Crystal record: Ba3Cd2Bi3 (P-4m2)

Ba3Cd2Bi3 was built from Ba3Ca2Bi3 (P-4m2; itself made from CaBi3 by substitution) by replacing Ca by La, then replacing La by Cd.

How was it computed?
The geometry is from PBE (VASP, 450 eV cutoff) under symmetry constraints. Values from the machine-learned potential PET-OMAD-S follow a separate relaxation.

Computing times, on virtual CPUs of a shared server
Method | k-points | One run
PBE (VASP) | 8×8×3 | 2.6 min on 4 CPUs
MS2 (VASP) | 8×8×3 | 5.4 min on 6 CPUs
PET-OMAD-S | n/a | under 1 s on 1 CPU
One run is the wall time to compute the 8-atom cell from scratch, at fixed geometry with those k-points, plus any analysis of its bands, orbitals and charges, which differs between methods.

A machine-learned potential finds that this structure, once disturbed, distorts and gains at least 103 meV per atom. The density of states is a broadened average over interpolated bands, and can be 20% or more from the value at the Fermi level itself.

Where are the atoms?
The crystal is tetragonal (P-4m2). Its primitive cell in fractional coordinates:
a, b, c = 4.967, 4.967, 12.883 Å; α, β, γ = 90°, 90°, 90°
Cd 0.5 0.5 0
Cd 0.5 0.5 0.5
Ba 0.5 0 0.7851
Ba 0 0 0.5
Ba 0 0.5 0.2149
Bi 0 0 0
Bi 0 0.5 0.6772
Bi 0.5 0 0.3228

What does the calculation predict?
Formation energy (eV/atom): PBE gives −0.493, PET-OMAD-S gives −0.491
Volume per atom (Å³): PBE gives 39.73, PET-OMAD-S gives 36.87
Density of states at E_F (states/eV per atom): PBE gives 0.36

It has no band gap in PBE, and the states at the Fermi level are mainly Bi p and Ba d.

What is known of its stability?
At 0 K, PET-OMAD-S finds a vibration that is very soft or unstable.